Relaxed structures: Sb4SSe2Te3

Sheets with different numbers of (100) layers were taken from layered Sb4SSe2Te3, stacked as in the bulk. Indices refer to the conventional cell of the ordered crystal (Cm). Each sheet stands free in vacuum, and its atoms and in-plane lattice relaxed.

Sb4SSe2Te3 (Cm), relaxed in PBE+D3(BJ) (VASP):
{"group": "Cm", "cell": {"a": 19.433, "b": 4.123, "c": 7.117, "beta": 97.02}, "sites": [["S", "2a", 0.1703, 0, 0.3895], ["Sb", "2a", 0.101, 0.5, 0.1964], ["Sb", "2a", 0.1057, 0, 0.6998], ["Sb", "2a", 0.4011, 0.5, 0.2928], ["Sb", "2a", 0.4046, 0, 0.8123], ["Se", "2a", 0.0079, 0, 0.0018], ["Se", "2a", 0.1847, 0.5, 0.8933], ["Te", "2a", 0.0035, 0.5, 0.5028], ["Te", "2a", 0.3067, 0, 0.1056], ["Te", "2a", 0.3146, 0.5, 0.6059]]}

A sheet of Sb4SSe2Te3 (Cm), 1 layer, relaxed in PBE+D3(BJ) (VASP):
10
Lattice="7.0703 0 0 0 4.0973 0 0 0 20.2898" pbc="T T F"
Se 1.197 2.049 6.483
S 4.733 0 6.781
Sb 2.372 0 7.995
Sb 5.942 2.049 8.076
Se 0.003 0 9.942
Te 3.538 2.049 10.029
Sb 1.086 2.049 11.851
Sb 4.754 0 12.007
Te 2.303 0 13.63
Te 5.89 2.049 13.834

A sheet of Sb4SSe2Te3 (Cm), 2 layers, relaxed in PBE+D3(BJ) (VASP):
20
Lattice="7.0882 0 0 0 4.1079 0 0 0 29.9333" pbc="T T F"
Se 1.197 2.054 6.431
S 4.751 0 6.744
Sb 2.379 0 7.92
Sb 5.955 2.054 8.048
Se 0.013 0 9.905
Te 3.533 2.054 9.96
Sb 1.103 2.054 11.84
Sb 4.776 0 11.891
Te 2.356 0 13.589
Te 5.88 2.054 13.744
Se 0.015 0 16.194
S 3.549 2.054 16.472
Sb 1.194 2.054 17.72
Sb 4.762 0 17.778
Se 5.898 2.054 19.631
Te 2.364 0 19.73
Sb 6.997 0 21.544
Sb 3.584 2.054 21.707
Te 1.123 2.054 23.319
Te 4.724 0 23.523

A sheet of Sb4SSe2Te3 (Cm), 3 layers, relaxed in PBE+D3(BJ) (VASP):
30
Lattice="7.101 0 0 0 4.1148 0 0 0 39.5767" pbc="T T F"
Se 1.205 2.057 6.431
S 4.759 0 6.747
Sb 2.385 0 7.919
Sb 5.964 2.057 8.052
Se 0.013 0 9.902
Te 3.542 2.057 9.954
Sb 1.11 2.057 11.846
Sb 4.786 0 11.886
Te 2.367 0 13.586
Te 5.891 2.057 13.734
Se 0.013 0 16.137
S 3.559 2.057 16.43
Sb 1.198 2.057 17.647
Sb 4.767 0 17.754
Se 5.92 2.057 19.583
Te 2.353 0 19.654
Sb 7.022 0 21.538
Sb 3.601 2.057 21.592
Te 1.174 2.057 23.28
Te 4.705 0 23.433
Se 5.931 2.057 25.851
S 2.368 0 26.131
Sb 0.014 0 27.373
Sb 3.584 2.057 27.441
Se 4.723 0 29.274
Te 1.181 2.057 29.37
Sb 5.823 2.057 31.194
Sb 2.408 0 31.343
Te 7.044 0 32.952
Te 3.545 2.057 33.155
